Relaxed structures: InGa2Al3N6

One point defect at a time was put into InGa2Al3N6: Al vacancy (site 3 of 3); Ga-on-Al antisite (site 3 of 3); In interstitial. The perfect cell has 36 atoms. Its lattice was held, and the atoms relaxed.

A neutral Al vacancy (site 3 of 3) in InGa2Al3N6 (P3m1), 36-atom cell, spin-polarized, relaxed in PBEsol (VASP):
{"group": "P31m", "cell": {"a": 5.541, "c": 15.639}, "sites": [["Al", "2b", "1/3", "2/3", 0.9916], ["Al", "3c", 0, 0.6628, 0.8372], ["Al", "3c", 0, 0.6633, 0.1535], ["Ga", "1a", 0, 0, 0.6769], ["Ga", "2b", "1/3", "2/3", 0.6754], ["Ga", "3c", 0, 0.6684, 0.5115], ["In", "1a", 0, 0, 0.3255], ["In", "2b", "1/3", "2/3", 0.3302], ["N", "1a", 0, 0, 0.1867], ["N", "1a", 0, 0, 0.5519], ["N", "1a", 0, 0, 0.8595], ["N", "2b", "1/3", "2/3", 0.1938], ["N", "2b", "1/3", "2/3", 0.5505], ["N", "2b", "1/3", "2/3", 0.8715], ["N", "3c", 0, 0.61, 0.0366], ["N", "3c", 0, 0.6651, 0.7153], ["N", "3c", 0, 0.6705, 0.3887]]}

A neutral Ga-on-Al antisite (site 3 of 3) in InGa2Al3N6 (P3m1), 36-atom cell, relaxed in PBEsol (VASP):
{"group": "P31m", "cell": {"a": 5.541, "c": 15.639}, "sites": [["Al", "2b", "1/3", "2/3", 0.9952], ["Al", "3c", 0, 0.6653, 0.8368], ["Al", "3c", 0, 0.6658, 0.1539], ["Ga", "1a", 0, 0, 0.6754], ["Ga", "1a", 0, 0, 0.995], ["Ga", "2b", "1/3", "2/3", 0.6749], ["Ga", "3c", 0, 0.667, 0.5105], ["In", "1a", 0, 0, 0.3285], ["In", "2b", "1/3", "2/3", 0.3293], ["N", "1a", 0, 0, 0.1888], ["N", "1a", 0, 0, 0.5507], ["N", "1a", 0, 0, 0.871], ["N", "2b", "1/3", "2/3", 0.1899], ["N", "2b", "1/3", "2/3", 0.5503], ["N", "2b", "1/3", "2/3", 0.8741], ["N", "3c", 0, 0.659, 0.0331], ["N", "3c", 0, 0.666, 0.7159], ["N", "3c", 0, 0.6673, 0.3876]]}

A neutral In interstitial in InGa2Al3N6 (P3m1), 36-atom cell, spin-polarized, relaxed in PBEsol (VASP):
37
Lattice="0 -5.5412 0 -4.7988 2.7706 0 0 0 -15.639" pbc="T T T"
Al -1.547 -0.892 -15.553
Al -3.252 1.878 -15.553
N 0 -3.604 -13.804
N -3.239 -3.665 -13.696
N -1.56 -0.894 -13.696
Al -1.587 -4.56 -13.363
Al -3.212 -1.789 -13.363
Al 0 -1.821 -13.195
N -1.594 -4.575 -11.474
N -3.205 -1.804 -11.474
N 0 -1.82 -11.276
Ga 0 -3.739 -10.876
Ga -3.135 -3.619 -10.909
Ga -1.664 -0.849 -10.909
N 0 -3.799 -8.945
N -3.124 -3.647 -8.948
N -1.675 -0.876 -8.948
Ga 0 -1.763 -8.772
Ga -3.164 -1.873 -8.246
Ga -1.635 0.898 -8.246
In 0 -2.797 -6.611
N -1.551 -4.492 -6.239
N -3.248 -1.722 -6.239
In -3.121 -3.616 -5.095
In -1.678 -0.846 -5.095
N 0 -2.062 -4.539
In 0 -4.229 -4.4
N -3.094 -3.552 -2.827
N -1.705 -0.781 -2.827
Al 0 -1.763 -2.54
N 0 -3.723 -2.348
Al -3.118 -1.805 -2.151
Al -1.68 0.966 -2.151
N 0 -1.726 -0.567
N -3.139 -1.818 -0.304
N -1.66 0.953 -0.304
Al 0 -3.598 -0.093
